Relaxed structures: TaP

Biaxial strain was applied to TaP in the (001) plane. Positive strain is tensile. The atoms and the rest of the lattice relaxed, so that the only stress is the imposed one.

TaP (I41md), -1.6% biaxial strain in the (001) plane, relaxed in r2SCAN (our DFT code):
{"group": "I4_1md", "cell": {"a": 3.269, "c": 11.581}, "sites": [["P", "4a", 0, 0, 0.3339], ["Ta", "4a", 0, 0, 0.7493]]}

TaP (I41md), -1.6% biaxial strain in the (001) plane, relaxed in PBEsol (GPAW):
{"group": "I4_1md", "cell": {"a": 3.26, "c": 11.487}, "sites": [["P", "4a", 0, 0, 0.3338], ["Ta", "4a", 0, 0, 0.7494]]}

TaP (I41md), -1.6% biaxial strain in the (001) plane, relaxed in LDA (VASP):
{"group": "I4_1md", "cell": {"a": 3.245, "c": 11.433}, "sites": [["P", "4a", 0, 0, 0.3338], ["Ta", "4a", 0, 0, 0.7494]]}

TaP (I41md), -1.6% biaxial strain in the (001) plane, relaxed in vdW-DF2 (VASP):
{"group": "I4_1md", "cell": {"a": 3.344, "c": 11.912}, "sites": [["P", "4a", 0, 0, 0.3339], ["Ta", "4a", 0, 0, 0.7493]]}

TaP (I41md), -1.6% biaxial strain in the (001) plane, relaxed in r2SCAN+SOC (our DFT code):
{"group": "I4_1md", "cell": {"a": 3.268, "c": 11.575}, "sites": [["P", "4a", 0, 0, 0.3339], ["Ta", "4a", 0, 0, 0.7493]]}

TaP (I41md), -1.6% biaxial strain in the (001) plane, relaxed in HSE06 (our DFT code):
{"group": "I4_1md", "cell": {"a": 3.262, "c": 11.491}, "sites": [["P", "4a", 0, 0, 0.3338], ["Ta", "4a", 0, 0, 0.7494]]}

TaP (I41md), -0.8% biaxial strain in the (001) plane, relaxed in r2SCAN (our DFT code):
{"group": "I4_1md", "cell": {"a": 3.295, "c": 11.502}, "sites": [["P", "4a", 0, 0, 0.3336], ["Ta", "4a", 0, 0, 0.7496]]}

TaP (I41md), -0.8% biaxial strain in the (001) plane, relaxed in PBEsol (GPAW):
{"group": "I4_1md", "cell": {"a": 3.287, "c": 11.388}, "sites": [["P", "4a", 0, 0, 0.3334], ["Ta", "4a", 0, 0, 0.7498]]}

TaP (I41md), -0.8% biaxial strain in the (001) plane, relaxed in LDA (VASP):
{"group": "I4_1md", "cell": {"a": 3.271, "c": 11.333}, "sites": [["P", "4a", 0, 0, 0.3334], ["Ta", "4a", 0, 0, 0.7498]]}

TaP (I41md), -0.8% biaxial strain in the (001) plane, relaxed in vdW-DF2 (VASP):
{"group": "I4_1md", "cell": {"a": 3.371, "c": 11.831}, "sites": [["P", "4a", 0, 0, 0.3337], ["Ta", "4a", 0, 0, 0.7495]]}

TaP (I41md), -0.8% biaxial strain in the (001) plane, relaxed in r2SCAN+SOC (our DFT code):
{"group": "I4_1md", "cell": {"a": 3.295, "c": 11.484}, "sites": [["P", "4a", 0, 0, 0.3336], ["Ta", "4a", 0, 0, 0.7496]]}

TaP (I41md), -0.8% biaxial strain in the (001) plane, relaxed in HSE06 (our DFT code):
{"group": "I4_1md", "cell": {"a": 3.288, "c": 11.425}, "sites": [["P", "4a", 0, 0, 0.3335], ["Ta", "4a", 0, 0, 0.7497]]}

TaP (I41md), +0.8% biaxial strain in the (001) plane, relaxed in r2SCAN (our DFT code):
{"group": "I4_1md", "cell": {"a": 3.349, "c": 11.325}, "sites": [["P", "4a", 0, 0, 0.333], ["Ta", "4a", 0, 0, 0.7502]]}

TaP (I41md), +0.8% biaxial strain in the (001) plane, relaxed in PBEsol (GPAW):
{"group": "I4_1md", "cell": {"a": 3.34, "c": 11.216}, "sites": [["P", "4a", 0, 0, 0.3327], ["Ta", "4a", 0, 0, 0.7505]]}

TaP (I41md), +0.8% biaxial strain in the (001) plane, relaxed in LDA (VASP):
{"group": "I4_1md", "cell": {"a": 3.324, "c": 11.158}, "sites": [["P", "4a", 0, 0, 0.3326], ["Ta", "4a", 0, 0, 0.7506]]}

TaP (I41md), +0.8% biaxial strain in the (001) plane, relaxed in vdW-DF2 (VASP):
{"group": "I4_1md", "cell": {"a": 3.426, "c": 11.668}, "sites": [["P", "4a", 0, 0, 0.3331], ["Ta", "4a", 0, 0, 0.7501]]}

TaP (I41md), +0.8% biaxial strain in the (001) plane, relaxed in r2SCAN+SOC (our DFT code):
{"group": "I4_1md", "cell": {"a": 3.348, "c": 11.32}, "sites": [["P", "4a", 0, 0, 0.3329], ["Ta", "4a", 0, 0, 0.7502]]}

TaP (I41md), +0.8% biaxial strain in the (001) plane, relaxed in HSE06 (our DFT code):
{"group": "I4_1md", "cell": {"a": 3.341, "c": 11.269}, "sites": [["P", "4a", 0, 0, 0.3329], ["Ta", "4a", 0, 0, 0.7503]]}

TaP (I41md), +1.6% biaxial strain in the (001) plane, relaxed in r2SCAN (our DFT code):
{"group": "I4_1md", "cell": {"a": 3.375, "c": 11.252}, "sites": [["P", "4a", 0, 0, 0.3327], ["Ta", "4a", 0, 0, 0.7505]]}

TaP (I41md), +1.6% biaxial strain in the (001) plane, relaxed in PBEsol (GPAW):
{"group": "I4_1md", "cell": {"a": 3.366, "c": 11.134}, "sites": [["P", "4a", 0, 0, 0.3323], ["Ta", "4a", 0, 0, 0.7509]]}

TaP (I41md), +1.6% biaxial strain in the (001) plane, relaxed in LDA (VASP):
{"group": "I4_1md", "cell": {"a": 3.35, "c": 11.081}, "sites": [["P", "4a", 0, 0, 0.3323], ["Ta", "4a", 0, 0, 0.7509]]}

TaP (I41md), +1.6% biaxial strain in the (001) plane, relaxed in vdW-DF2 (VASP):
{"group": "I4_1md", "cell": {"a": 3.453, "c": 11.588}, "sites": [["P", "4a", 0, 0, 0.3329], ["Ta", "4a", 0, 0, 0.7503]]}

TaP (I41md), +1.6% biaxial strain in the (001) plane, relaxed in r2SCAN+SOC (our DFT code):
{"group": "I4_1md", "cell": {"a": 3.375, "c": 11.244}, "sites": [["P", "4a", 0, 0, 0.3327], ["Ta", "4a", 0, 0, 0.7505]]}

TaP (I41md), +1.6% biaxial strain in the (001) plane, relaxed in HSE06 (our DFT code):
{"group": "I4_1md", "cell": {"a": 3.368, "c": 11.191}, "sites": [["P", "4a", 0, 0, 0.3326], ["Ta", "4a", 0, 0, 0.7506]]}

TaP (I41md), +1.6% biaxial strain in the (001) plane, other dimensions held, relaxed in r2SCAN (our DFT code):
{"group": "I4_1md", "cell": {"a": 3.375, "c": 11.408}, "sites": [["P", "4a", 0, 0, 0.333], ["Ta", "4a", 0, 0, 0.7502]]}

TaP (I41md), +1.6% biaxial strain in the (001) plane, other dimensions held, relaxed in PBEsol (GPAW):
{"group": "I4_1md", "cell": {"a": 3.366, "c": 11.296}, "sites": [["P", "4a", 0, 0, 0.3327], ["Ta", "4a", 0, 0, 0.7505]]}

TaP (I41md), +1.6% biaxial strain in the (001) plane, other dimensions held, relaxed in LDA (VASP):
{"group": "I4_1md", "cell": {"a": 3.35, "c": 11.242}, "sites": [["P", "4a", 0, 0, 0.3327], ["Ta", "4a", 0, 0, 0.7505]]}

TaP (I41md), +1.6% biaxial strain in the (001) plane, other dimensions held, relaxed in vdW-DF2 (VASP):
{"group": "I4_1md", "cell": {"a": 3.453, "c": 11.756}, "sites": [["P", "4a", 0, 0, 0.3332], ["Ta", "4a", 0, 0, 0.75]]}

TaP (I41md), +1.6% biaxial strain in the (001) plane, other dimensions held, relaxed in r2SCAN+SOC (our DFT code):
{"group": "I4_1md", "cell": {"a": 3.375, "c": 11.401}, "sites": [["P", "4a", 0, 0, 0.333], ["Ta", "4a", 0, 0, 0.7502]]}

TaP (I41md), +1.6% biaxial strain in the (001) plane, other dimensions held, relaxed in HSE06 (our DFT code):
{"group": "I4_1md", "cell": {"a": 3.368, "c": 11.351}, "sites": [["P", "4a", 0, 0, 0.3329], ["Ta", "4a", 0, 0, 0.7503]]}
